Crystal record: Ag6Cu (Immm)

The starting structure is a calculated one from the Open Quantum Materials Database.

How was it computed?
We optimised the atoms and lattice with plane-wave r2SCAN, keeping the symmetry. For comparison we relaxed it with the hybrid HSE06, PBEsol and the machine-learned potential PET-OMat-S.

Computing times, on virtual CPUs of a shared Intel Xeon server
Method | k-points | One run
r2SCAN | 12×12×12 | 3.5 min on 2 CPUs
PBEsol | 12×12×12 | 4.3 min on 1 CPU
r2SCAN+SOC | 12×12×12 | 2.5 min on 6 CPUs
HSE06 | 10×10×10 | 92 s on 16 CPUs
PET-OMat-S | n/a | under 1 s on 1 CPU
One run is the wall time to compute the 7-atom cell from scratch, at fixed geometry with those k-points, plus any analysis of its bands, orbitals and charges, which differs between methods.

HSE06 tends to make a metal's bands too wide and its moments too large, so a GGA is often nearer to measurement. The density of states is a broadened average over interpolated bands, and can be 20% or more from the value at the Fermi level itself.

Where are the atoms?
data_Ag6Cu
_symmetry_space_group_name_H-M 'Immm'
_symmetry_Int_Tables_number 71
_cell_length_a 2.894
_cell_length_b 3.953
_cell_length_c 20.197
_cell_angle_alpha 90
_cell_angle_beta 90
_cell_angle_gamma 90
loop_
_atom_site_label
_atom_site_fract_x
_atom_site_fract_y
_atom_site_fract_z
Cu1 0 0 0
Ag1 0 0 0.139
Ag2 0 0 0.2867
Ag3 0 0 0.433

What does the calculation predict?
Formation energy (eV/atom): r2SCAN gives 0.053, HSE06 gives 0.036, PBEsol gives 0.046, PET-OMat-S gives 0.045
Volume per atom (Å³): r2SCAN gives 16.50, HSE06 gives 16.99, PBEsol gives 15.95, PET-OMat-S gives 17.02
Bulk modulus (GPa): PBEsol gives 124, PET-OMat-S gives 91
Density of states within 0.4 eV of E_F (states/eV per atom): r2SCAN gives 0.25, HSE06 gives 0.22, PBEsol gives 0.26
Shear modulus (GPa): PBEsol gives 34, PET-OMat-S gives 19
Debye temperature from elasticity (K): PBEsol gives 240, PET-OMat-S gives 182

It has no band gap in r2SCAN. It has none in HSE06 either.

What is known of its stability?
At 0 K, PBEsol finds no imaginary vibration at the zone centre. In r2SCAN it is unstable against its elements.